Relaxed structures from a DFT study of interstitial Zn in Ta3N5 (Cmcm)

They can include metastable forms and reference structures, such as a clean host or a free molecule. Learned potentials proposed many of the starting structures, and made any amorphous part.

A periodic cell (N50Ta30Zn, charge +2), relaxed in r2SCAN:
81
Lattice="0 -10.2616 0 0 0 10.2984 -9.6807 -5.1308 0" pbc="T T T"
Ta -7.75 -11.625 0.577
Ta -3.875 -11.626 0.573
Ta -5.814 -6.48 0.585
Ta -1.926 -6.47 0.589
Ta -0.02 -1.338 0.59
N -7.76 -7.084 0.741
N -3.875 -7.081 0.739
N -0.001 -7.059 0.743
N -1.951 -1.933 0.743
N -5.815 -12.203 0.763
N -7.525 -9.758 1.239
N -4.114 -9.757 1.238
N -0.014 -9.75 1.199
N -5.82 -4.63 1.192
N -1.939 -4.621 1.198
N -7.749 -12.686 2.559
Zn -5.815 -10.13 2.557
Ta -0.002 -8.224 2.552
Ta -7.793 -8.141 2.551
Ta -3.862 -8.137 2.555
N -5.821 -7.5 2.552
N -1.932 -7.546 2.554
Ta -5.827 -3.139 2.554
Ta -1.973 -3.094 2.55
N -3.892 -2.423 2.559
N -0.029 -2.405 2.552
N -7.503 -9.761 3.87
N -4.115 -9.759 3.871
N -0.007 -9.752 3.91
N -5.809 -4.633 3.919
N -1.932 -4.622 3.908
N -5.816 -12.211 4.354
N -7.76 -7.088 4.363
N -3.877 -7.082 4.366
N -0.005 -7.064 4.365
N -1.949 -1.938 4.363
Ta -7.754 -11.631 4.529
Ta -3.874 -11.632 4.531
Ta -5.817 -6.477 4.525
Ta -1.93 -6.468 4.519
Ta -0.021 -1.338 4.518
Ta -1.934 -3.742 5.748
Ta -7.738 -8.862 5.762
Ta -3.888 -8.858 5.76
Ta -0.008 -8.87 5.75
Ta -5.811 -3.739 5.761
N -7.744 -13.382 5.886
N -9.674 -8.27 5.882
N -5.811 -8.251 5.897
N -1.945 -8.273 5.883
N -3.873 -3.122 5.886
N -7.818 -10.713 6.342
N -3.817 -10.71 6.343
N -9.677 -5.59 6.357
N -5.822 -5.585 6.364
N -1.952 -5.592 6.357
N -5.806 -12.909 7.701
Ta -7.748 -12.244 7.704
Ta -3.852 -12.241 7.702
N -7.739 -7.839 7.706
N -3.877 -7.833 7.706
N -0.002 -7.807 7.702
Ta -5.799 -7.12 7.706
Ta -1.923 -7.127 7.703
N -1.93 -2.677 7.702
Ta -0.001 -1.994 7.701
N -9.671 -5.589 9.047
N -5.81 -5.58 9.043
N -1.948 -5.589 9.047
N -7.801 -10.711 9.06
N -3.821 -10.709 9.06
N -7.744 -13.381 9.521
N -9.68 -8.27 9.53
N -1.944 -8.272 9.529
N -5.812 -8.248 9.52
N -3.878 -3.118 9.523
Ta -7.745 -8.854 9.637
Ta -3.888 -8.854 9.645
Ta -5.815 -3.739 9.648
Ta -0.009 -8.869 9.655
Ta -1.939 -3.739 9.655

A periodic cell (N50Ta30Zn), relaxed in r2SCAN:
81
Lattice="0 -10.2616 0 0 0 10.2984 -9.6807 -5.1308 0" pbc="T T T"
Ta -7.816 -11.637 0.524
Ta -3.805 -11.641 0.522
Ta -9.662 -6.474 0.628
Ta -1.959 -6.466 0.618
Ta -5.811 -6.447 0.612
N -7.739 -7.094 0.739
N -3.892 -7.087 0.742
N -5.811 -12.098 0.818
N -0.034 -7.059 0.754
N -1.913 -1.953 0.758
N -9.661 -14.88 1.207
N -7.596 -9.756 1.199
N -3.999 -9.766 1.213
N -5.802 -4.585 1.201
N -1.95 -4.624 1.216
Zn -5.809 -10.231 2.051
Ta -5.842 -13.321 2.574
N -7.77 -12.687 2.561
Ta -7.735 -8.177 2.581
Ta -3.927 -8.168 2.583
Ta -0.031 -8.221 2.572
N -1.964 -7.558 2.562
N -9.669 -7.523 2.563
N -5.823 -7.359 2.568
Ta -1.954 -3.087 2.579
N -3.864 -2.398 2.573
N -7.687 -9.764 3.883
N -3.97 -9.762 3.897
N -0.017 -9.758 3.909
N -5.825 -4.606 3.922
N -1.961 -4.633 3.91
N -5.823 -12.168 4.382
N -7.746 -7.08 4.391
N -3.889 -7.078 4.388
N -0.023 -7.074 4.38
N -1.923 -1.948 4.383
Ta -7.77 -11.613 4.538
Ta -3.863 -11.624 4.526
Ta -5.818 -6.451 4.533
Ta -1.95 -6.473 4.524
Ta -0.002 -1.341 4.519
Ta -7.744 -8.874 5.736
Ta -0.015 -8.876 5.749
Ta -5.81 -3.735 5.743
Ta -3.877 -8.885 5.76
Ta -1.927 -3.745 5.762
N -7.749 -13.401 5.888
N -9.675 -8.288 5.888
N -5.814 -8.253 5.903
N -1.942 -8.288 5.888
N -3.87 -3.131 5.886
N -7.736 -10.722 6.365
N -3.856 -10.726 6.37
N -9.673 -5.599 6.367
N -5.795 -5.566 6.39
N -1.938 -5.6 6.368
N -5.808 -12.927 7.719
Ta -7.732 -12.256 7.684
Ta -3.865 -12.262 7.693
N -7.746 -7.822 7.708
N -3.872 -7.82 7.712
N -0.004 -7.836 7.712
Ta -9.677 -7.128 7.699
Ta -5.802 -7.129 7.696
Ta -1.921 -7.133 7.707
N -1.935 -2.725 7.71
N -7.827 -10.712 9.029
N -3.831 -10.715 9.035
N -5.824 -5.563 9.046
N -1.959 -5.601 9.063
N -0.019 -0.469 9.057
N -1.944 -8.276 9.539
N -5.803 -8.232 9.518
N -3.879 -3.124 9.54
N -0.003 -3.139 9.536
N -7.745 -13.376 9.55
Ta -7.756 -8.854 9.614
Ta -3.877 -8.851 9.645
Ta -0.022 -8.888 9.65
Ta -5.816 -3.746 9.656
Ta -1.928 -3.745 9.663

A periodic cell (N50Ta30Zn, charge +1, atomic moments summing to 0.7 μB), relaxed in r2SCAN:
81
Lattice="0 -10.2616 0 0 0 10.2984 -9.6807 -5.1308 0" pbc="T T T"
Ta -7.807 -11.642 0.535
Ta -3.816 -11.644 0.533
Ta -9.672 -6.471 0.619
Ta -5.811 -6.469 0.61
Ta -1.951 -6.464 0.609
N -7.747 -7.091 0.745
N -3.883 -7.084 0.744
N -5.812 -12.108 0.824
N -0.027 -7.059 0.752
N -1.924 -1.946 0.754
N -9.671 -14.878 1.206
N -7.575 -9.753 1.218
N -4.029 -9.756 1.224
N -5.808 -4.602 1.198
N -1.949 -4.62 1.212
Zn -5.809 -10.247 2.058
N -7.764 -12.69 2.561
Ta -7.772 -8.164 2.582
Ta -3.882 -8.157 2.583
Ta -0.017 -8.225 2.573
N -1.949 -7.544 2.562
N -5.819 -7.445 2.566
Ta -5.837 -3.1 2.574
Ta -1.964 -3.092 2.577
N -3.873 -2.414 2.567
N -0.006 -2.392 2.566
N -7.642 -9.758 3.877
N -4.009 -9.755 3.883
N -0.019 -9.755 3.913
N -5.819 -4.623 3.925
N -1.948 -4.627 3.913
N -5.822 -12.191 4.371
N -7.755 -7.075 4.383
N -3.878 -7.075 4.384
N -0.012 -7.069 4.377
N -1.939 -1.941 4.383
Ta -7.759 -11.615 4.527
Ta -3.873 -11.621 4.515
Ta -5.816 -6.47 4.529
Ta -1.936 -6.468 4.53
Ta -0.014 -1.339 4.525
Ta -7.745 -8.866 5.743
Ta -3.88 -8.872 5.759
Ta -0.011 -8.872 5.754
Ta -5.812 -3.741 5.754
Ta -1.932 -3.739 5.762
N -7.746 -13.395 5.891
N -9.678 -8.281 5.889
N -5.813 -8.254 5.901
N -1.941 -8.281 5.891
N -3.876 -3.126 5.887
N -7.754 -10.716 6.354
N -3.85 -10.719 6.355
N -9.677 -5.593 6.366
N -5.804 -5.578 6.38
N -1.94 -5.593 6.368
N -9.679 -12.954 7.713
N -5.808 -12.918 7.718
Ta -3.864 -12.251 7.69
Ta -7.737 -12.247 7.685
N -7.745 -7.823 7.708
N -3.873 -7.822 7.713
Ta -9.679 -7.127 7.702
Ta -5.802 -7.127 7.7
Ta -1.921 -7.128 7.708
N -1.939 -2.702 7.71
N -7.829 -10.708 9.044
N -3.813 -10.708 9.045
N -5.819 -5.573 9.049
N -1.958 -5.595 9.058
N -0.007 -0.466 9.056
N -7.74 -13.373 9.549
N -1.942 -8.275 9.537
N -5.806 -8.24 9.524
N -3.883 -3.116 9.54
N -0.004 -3.138 9.535
Ta -7.755 -8.848 9.619
Ta -3.878 -8.845 9.636
Ta -0.018 -8.883 9.651
Ta -5.816 -3.754 9.653
Ta -1.933 -3.742 9.662

A periodic cell (N50Ta30Zn, charge +2), relaxed in r2SCAN:
81
Lattice="0 -10.2616 0 0 0 10.2984 -9.6807 -5.1308 0" pbc="T T T"
Ta -7.756 -11.716 0.556
Ta -3.83 -11.712 0.55
Ta -5.795 -6.559 0.592
Ta -9.672 -6.545 0.589
Ta -1.919 -6.548 0.587
N -9.674 -12.272 0.741
N -7.739 -7.16 0.74
N -3.859 -7.16 0.736
N -1.923 -2.016 0.74
N -5.795 -12.214 0.814
N -9.679 -14.959 1.195
N -7.535 -9.835 1.227
N -4.059 -9.834 1.227
N -5.792 -4.696 1.176
N -1.923 -4.7 1.194
Zn -5.794 -10.276 2.322
N -5.801 -7.575 2.546
Ta -9.668 -13.437 2.552
N -7.737 -12.768 2.55
Ta -7.777 -8.223 2.553
Ta -3.84 -8.22 2.559
N -1.916 -7.62 2.552
Ta -5.809 -3.218 2.557
Ta -1.952 -3.179 2.553
N -3.865 -2.506 2.554
N -0.008 -2.482 2.552
N -9.673 -14.963 3.907
N -7.521 -9.845 3.859
N -4.083 -9.844 3.856
N -5.803 -4.716 3.914
N -1.915 -4.702 3.906
N -5.801 -12.297 4.348
N -9.672 -12.277 4.362
N -7.742 -7.168 4.363
N -3.86 -7.164 4.367
N -1.931 -2.017 4.361
Ta -7.739 -11.708 4.517
Ta -3.858 -11.709 4.518
Ta -5.801 -6.558 4.523
Ta -1.912 -6.55 4.516
Ta -0.004 -1.418 4.514
Ta -9.674 -14.081 5.746
Ta -7.723 -8.943 5.745
Ta -3.875 -8.939 5.742
Ta -1.921 -3.821 5.746
Ta -5.799 -3.818 5.754
N -7.731 -13.466 5.886
N -9.663 -8.352 5.88
N -1.931 -8.352 5.879
N -5.798 -8.335 5.896
N -3.862 -3.203 5.88
N -7.79 -10.793 6.334
N -3.807 -10.791 6.333
N -9.666 -5.671 6.354
N -5.798 -5.665 6.36
N -1.937 -5.671 6.354
N -9.668 -13.018 7.705
N -5.794 -12.989 7.697
Ta -7.732 -12.321 7.693
N -7.728 -7.912 7.702
N -3.863 -7.912 7.7
Ta -9.668 -7.205 7.695
Ta -5.789 -7.2 7.696
Ta -1.909 -7.206 7.696
N -1.922 -2.758 7.702
Ta -3.842 -2.057 7.686
N -7.792 -10.784 9.049
N -3.805 -10.785 9.047
N -9.648 -5.669 9.044
N -5.8 -5.654 9.035
N -1.941 -5.67 9.044
N -7.723 -13.45 9.53
N -9.667 -8.35 9.525
N -1.928 -8.352 9.525
N -5.797 -8.32 9.514
N -3.869 -3.19 9.527
Ta -9.676 -14.081 9.646
Ta -7.735 -8.929 9.624
Ta -3.869 -8.928 9.627
Ta -5.799 -3.829 9.631
Ta -1.924 -3.821 9.649

A periodic cell (N50Ta30Zn, charge +2), relaxed in r2SCAN:
81
Lattice="0 -10.2616 0 0 0 10.2984 -9.6807 -5.1308 0" pbc="T T T"
Ta -7.731 -11.648 0.617
Ta -3.854 -11.646 0.626
Ta -9.657 -6.517 0.617
Ta -5.778 -6.527 0.621
Ta -1.925 -6.525 0.626
N -9.671 -12.247 0.739
N -7.721 -7.115 0.744
N -5.792 -12.26 0.752
N -3.857 -7.131 0.754
N -1.923 -1.998 0.751
N -9.674 -14.927 1.222
N -7.727 -9.795 1.225
N -3.857 -9.796 1.222
N -5.836 -4.676 1.208
N -1.868 -4.673 1.207
Ta -9.669 -13.392 2.562
N -7.735 -12.708 2.566
Ta -7.744 -8.258 2.565
Ta -3.865 -8.265 2.565
N -9.664 -7.58 2.567
N -1.927 -7.553 2.56
N -5.787 -7.55 2.572
Ta -5.812 -3.142 2.562
Ta -1.924 -3.142 2.56
N -3.86 -2.469 2.565
N -9.671 -14.926 3.912
N -7.712 -9.795 3.913
N -3.85 -9.798 3.91
N -5.85 -4.676 3.924
N -1.881 -4.677 3.92
N -5.79 -12.267 4.385
N -9.672 -12.248 4.385
N -7.722 -7.111 4.389
N -3.856 -7.136 4.382
N -1.925 -2.002 4.382
Ta -7.733 -11.646 4.519
Ta -3.853 -11.641 4.514
Ta -9.66 -6.516 4.518
Ta -5.786 -6.527 4.506
Ta -1.924 -6.53 4.5
Ta -9.648 -14.051 5.748
Ta -7.744 -8.918 5.747
Ta -3.854 -8.903 5.75
Ta -1.909 -3.76 5.73
Ta -5.799 -3.749 5.729
N -7.719 -13.448 5.904
N -9.668 -8.318 5.903
N -5.798 -8.307 5.913
N -1.908 -8.299 5.912
N -3.852 -3.184 5.928
N -7.739 -10.764 6.36
N -3.859 -10.751 6.352
N -9.666 -5.635 6.36
N -5.561 -5.624 6.402
N -2.105 -5.628 6.397
Zn -3.879 -5.311 7.632
N -9.632 -12.988 7.718
N -5.78 -12.968 7.717
Ta -7.695 -12.288 7.719
Ta -3.844 -12.242 7.721
N -7.755 -7.847 7.718
N -3.852 -7.835 7.713
Ta -5.842 -7.258 7.726
Ta -9.676 -7.16 7.717
Ta -1.855 -7.246 7.723
N -1.926 -2.704 7.717
N -5.582 -5.624 9.028
N -2.141 -5.624 9.03
N -7.731 -10.764 9.071
N -3.854 -10.746 9.076
N -9.653 -5.637 9.071
N -7.718 -13.446 9.532
N -9.673 -8.324 9.53
N -5.8 -8.31 9.525
N -1.909 -8.304 9.524
N -3.857 -3.161 9.521
Ta -9.649 -14.049 9.679
Ta -7.752 -8.919 9.687
Ta -3.856 -8.903 9.684
Ta -5.795 -3.753 9.693
Ta -1.927 -3.757 9.687

A periodic cell (N50Ta30Zn, charge +1, atomic moments summing to 0.7 μB), relaxed in r2SCAN:
81
Lattice="0 -10.2616 0 0 0 10.2984 -9.6807 -5.1308 0" pbc="T T T"
Ta -7.755 -11.646 0.606
Ta -3.874 -11.647 0.598
Ta -9.677 -6.51 0.603
Ta -5.822 -6.533 0.59
Ta -1.926 -6.543 0.586
N -5.817 -12.262 0.744
N -7.756 -7.108 0.749
N -1.942 -1.995 0.748
N -3.881 -7.113 0.771
N -0.002 -7.115 0.751
N -7.751 -9.796 1.21
N -3.871 -9.801 1.204
N -0.007 -9.799 1.216
N -5.611 -4.678 1.253
N -2.117 -4.68 1.252
Ta -3.898 -8.292 2.548
Ta -5.842 -13.328 2.551
N -7.757 -12.705 2.561
Ta -7.759 -8.268 2.555
Ta -0.036 -8.267 2.561
N -5.82 -7.601 2.561
N -1.945 -7.584 2.562
Ta -1.943 -3.064 2.559
N -0.006 -2.464 2.561
N -3.884 -2.357 2.567
Zn -3.889 -5.142 2.806
N -7.754 -9.795 3.917
N -3.877 -9.791 3.933
N -0.022 -9.798 3.917
N -5.625 -4.676 3.89
N -2.16 -4.675 3.894
N -3.884 -7.055 4.32
N -5.819 -12.262 4.378
N -9.679 -12.244 4.372
N -7.764 -7.106 4.372
N -1.944 -1.998 4.382
Ta -7.752 -11.644 4.516
Ta -3.88 -11.647 4.526
Ta -0.009 -1.38 4.527
Ta -1.91 -6.552 4.581
Ta -5.853 -6.548 4.576
Ta -9.68 -14.049 5.765
Ta -7.759 -8.925 5.761
Ta -3.878 -8.927 5.752
Ta -5.813 -3.769 5.774
Ta -1.944 -3.773 5.78
N -7.747 -13.453 5.884
N -5.808 -8.292 5.885
N -1.949 -8.288 5.888
N -3.878 -3.155 5.904
N -0.007 -3.195 5.886
N -7.729 -10.772 6.368
N -3.877 -10.747 6.384
N -5.861 -5.625 6.371
N -1.873 -5.624 6.377
N -0.02 -0.509 6.369
N -5.813 -13.018 7.716
Ta -7.746 -12.303 7.712
Ta -3.869 -12.301 7.712
N -7.752 -7.87 7.713
N -0.003 -7.878 7.718
N -3.878 -7.832 7.72
Ta -9.673 -7.174 7.717
Ta -5.807 -7.163 7.724
Ta -1.932 -7.166 7.731
N -1.944 -2.74 7.708
N -7.754 -10.77 9.056
N -3.892 -10.757 9.052
N -5.864 -5.628 9.068
N -1.92 -5.631 9.066
N -0.012 -0.51 9.059
N -7.745 -13.447 9.546
N -5.815 -8.302 9.537
N -1.944 -8.306 9.536
N -3.871 -3.16 9.522
N -0.017 -3.191 9.537
Ta -7.764 -8.919 9.659
Ta -3.884 -8.918 9.658
Ta 0 -8.915 9.664
Ta -5.81 -3.776 9.654
Ta -1.956 -3.782 9.677

A periodic cell (N50Ta30Zn, charge +1, atomic moments summing to 0.7 μB), relaxed in r2SCAN:
81
Lattice="0 -10.2616 0 0 0 10.2984 -9.6807 -5.1308 0" pbc="T T T"
Ta -7.745 -11.653 0.608
Ta -3.882 -11.658 0.617
Ta -5.814 -6.529 0.621
Ta -1.933 -6.523 0.626
Ta -0.016 -1.392 0.623
N -7.755 -7.129 0.747
N -1.95 -1.991 0.75
N -5.822 -12.27 0.765
N -3.879 -7.132 0.751
N -0.002 -7.121 0.757
N -7.751 -9.803 1.215
N -3.87 -9.806 1.217
N -0.013 -9.799 1.226
N -5.809 -4.685 1.233
N -1.937 -4.672 1.229
Ta -7.762 -8.27 2.539
Ta -3.893 -8.275 2.547
N -7.755 -12.712 2.581
Ta -0.029 -8.269 2.565
N -5.817 -7.603 2.571
N -1.947 -7.57 2.573
Ta -5.828 -3.141 2.565
Ta -1.945 -3.14 2.569
N -3.882 -2.438 2.575
N -0.013 -2.433 2.564
N -9.674 -14.928 3.918
N -7.824 -9.813 3.895
N -3.82 -9.81 3.905
N -5.817 -4.697 3.905
N -1.967 -4.665 3.919
N -5.822 -12.277 4.383
N -7.751 -7.146 4.395
N -3.887 -7.147 4.407
N -0.011 -7.114 4.393
N -1.947 -1.989 4.393
Ta -7.768 -11.671 4.485
Ta -3.873 -11.673 4.485
Ta -5.819 -6.514 4.526
Ta -1.936 -6.505 4.522
Ta -0.02 -1.382 4.519
Ta -7.838 -8.868 5.675
Ta -3.796 -8.869 5.687
Ta -9.667 -14.057 5.766
Ta -5.817 -3.8 5.762
Ta -1.965 -3.79 5.779
N -7.742 -13.439 5.903
N -1.911 -8.325 5.911
N -3.888 -3.166 5.904
N -0.039 -3.183 5.913
N -5.817 -8.428 5.973
N -7.629 -10.761 6.376
N -3.998 -10.76 6.381
N -5.817 -5.668 6.354
N -9.676 -5.639 6.366
N -1.951 -5.642 6.366
Zn -5.816 -10.305 7.016
N -5.811 -13.092 7.727
Ta -7.747 -12.361 7.747
N -7.762 -7.852 7.719
N -0.002 -7.852 7.725
N -3.868 -7.837 7.718
Ta -9.669 -7.168 7.734
Ta -5.8 -7.17 7.74
Ta -1.932 -7.166 7.74
N -1.95 -2.744 7.729
Ta -3.862 -2.094 7.752
N -7.695 -10.771 9.05
N -3.952 -10.771 9.052
N -5.822 -5.644 9.08
N -1.935 -5.639 9.075
N -0.014 -0.506 9.07
N -7.754 -13.45 9.546
N -5.815 -8.333 9.528
N -1.94 -8.322 9.538
N -0.014 -3.186 9.537
N -3.879 -3.188 9.551
Ta -7.769 -8.909 9.675
Ta -3.877 -8.911 9.68
Ta -0.019 -8.924 9.68
Ta -5.821 -3.798 9.681
Ta -1.943 -3.791 9.681

A periodic cell (N100Ta60Zn, charge +2), relaxed in r2SCAN:
161
Lattice="5.8084 -5.1308 10.2984 5.8084 -5.1308 -10.2984 13.553 5.1308 0" pbc="T T T"
Ta 15.481 -1.37 -9.682
N 13.549 -1.978 -9.542
N 5.799 -4.649 -9.074
Ta 9.673 -3.112 -7.724
Ta 13.542 -3.116 -7.723
N 11.613 -2.427 -7.724
N 15.478 -2.422 -7.723
N 5.801 -4.649 -6.373
N 9.676 -4.648 -6.375
N 13.555 -4.648 -6.373
N 15.486 0.484 -6.37
N 9.677 -1.977 -5.906
N 13.549 -1.978 -5.905
N 17.415 -1.971 -5.907
N 21.286 -1.973 -5.916
Ta 9.678 -6.489 -5.757
Ta 7.743 -1.371 -5.767
Ta 11.613 -1.385 -5.759
Ta 15.48 -1.37 -5.765
Ta 19.337 -1.361 -5.756
Ta 5.807 -3.76 -4.534
Ta 9.678 -3.758 -4.528
Ta 13.552 -3.762 -4.528
Ta 17.424 -3.764 -4.529
Ta 15.496 1.364 -4.533
N 3.871 -3.159 -4.387
N 7.74 -3.16 -4.383
N 11.616 -3.158 -4.382
N 15.488 -3.158 -4.381
N 19.366 -3.165 -4.396
N 13.554 1.985 -4.396
N 9.678 -5.612 -3.922
N 13.556 -5.617 -3.921
N 7.746 -0.486 -3.919
N 11.618 -0.483 -3.914
N 15.49 -0.481 -3.918
N 19.35 -0.483 -3.919
N 11.613 -7.848 -2.587
Ta 13.56 -7.152 -2.576
Ta 9.683 -7.145 -2.568
N 5.805 -2.717 -2.561
N 9.678 -2.703 -2.569
N 13.555 -2.706 -2.571
N 17.43 -2.693 -2.572
N 21.299 -2.718 -2.586
Ta 3.875 -2.014 -2.579
Ta 7.752 -2.021 -2.572
Ta 11.621 -2.022 -2.564
Ta 15.487 -2.016 -2.582
Ta 19.366 -2.015 -2.583
N 11.621 2.439 -2.577
N 15.491 2.413 -2.561
Ta 13.557 3.116 -2.565
N 9.688 -5.616 -1.225
N 13.555 -5.617 -1.229
N 17.428 -5.614 -1.235
N 21.298 -5.611 -1.231
N 3.872 -0.48 -1.226
N 7.749 -0.486 -1.227
N 11.616 -0.484 -1.223
N 15.429 -0.476 -1.215
N 19.428 -0.477 -1.216
N 9.678 -8.29 -0.76
N 13.548 -8.29 -0.765
N 11.621 -3.163 -0.757
N 3.87 -3.149 -0.759
N 15.496 -3.148 -0.75
N 19.361 -3.145 -0.752
N 9.678 1.973 -0.767
N 13.556 1.965 -0.752
N 7.74 -3.169 -0.747
Ta 11.614 -8.89 -0.615
Ta 5.799 -3.751 -0.636
Ta 9.682 -3.763 -0.618
Ta 13.551 -3.77 -0.621
Ta 17.427 -3.776 -0.628
Ta 21.303 -3.766 -0.616
Ta 7.743 1.369 -0.621
Ta 11.613 1.367 -0.62
Ta 15.498 1.379 -0.635
Ta 9.687 -6.499 0.623
Ta 13.552 -6.502 0.619
Ta 17.422 -6.515 0.611
Ta 3.871 -1.359 0.61
Ta 7.764 -1.36 0.608
Ta 11.618 -1.366 0.62
Ta 15.482 -1.394 0.595
Ta 19.372 -1.394 0.596
Ta 13.528 3.77 0.609
N 11.618 -7.107 0.76
N 15.486 -7.107 0.758
N 5.816 -1.972 0.766
N 9.686 -1.971 0.759
N 13.555 -1.959 0.766
N 17.427 -1.965 0.784
N 21.299 -1.959 0.767
N 11.607 3.16 0.758
N 15.477 3.159 0.766
N 17.426 -4.66 1.214
N 9.689 -4.648 1.225
N 13.554 -4.648 1.222
N 21.293 -4.647 1.221
N 3.867 0.483 1.226
N 7.746 0.483 1.225
N 11.606 0.486 1.224
N 5.585 -4.655 1.261
N 15.707 0.477 1.263
Ta 11.612 -8.243 2.575
N 9.679 -7.561 2.575
N 13.55 -7.558 2.575
Ta 17.424 -3.168 2.575
Ta 9.703 -3.117 2.575
Ta 13.557 -3.122 2.575
Ta 21.295 -3.118 2.575
Ta 5.843 -3.027 2.575
N 3.871 -2.407 2.574
N 7.765 -2.437 2.575
N 11.625 -2.431 2.575
N 15.495 -2.447 2.577
N 19.359 -2.445 2.577
Zn 17.425 0.114 2.579
Ta 11.586 2.015 2.575
Ta 15.447 2.103 2.573
N 13.527 2.696 2.575
N 5.585 -4.655 3.89
N 17.427 -4.661 3.937
N 9.69 -4.648 3.925
N 13.555 -4.648 3.928
N 11.608 0.485 3.926
N 15.715 0.476 3.888
N 11.617 -7.108 4.39
N 5.814 -1.973 4.383
N 9.685 -1.972 4.39
N 13.554 -1.96 4.384
N 17.427 -1.968 4.369
N 21.3 -1.96 4.384
Ta 9.686 -6.498 4.528
Ta 7.763 -1.36 4.542
Ta 11.617 -1.366 4.531
Ta 15.481 -1.397 4.554
Ta 19.372 -1.396 4.554
Ta 5.8 -3.752 5.786
Ta 9.683 -3.763 5.767
Ta 13.551 -3.771 5.77
Ta 17.428 -3.775 5.777
Ta 15.5 1.377 5.784
N 7.739 -3.169 5.897
N 11.621 -3.164 5.907
N 3.871 -3.15 5.911
N 15.496 -3.148 5.901
N 9.686 -5.616 6.375
N 11.615 -0.484 6.373
N 15.426 -0.476 6.365
N 19.428 -0.477 6.368
N 9.678 -2.703 7.719
N 13.555 -2.706 7.721
Ta 11.62 -2.022 7.714
Ta 15.486 -2.015 7.732
N 19.35 -0.483 9.069
N 11.615 -3.157 9.533
Ta 9.677 -3.757 9.677
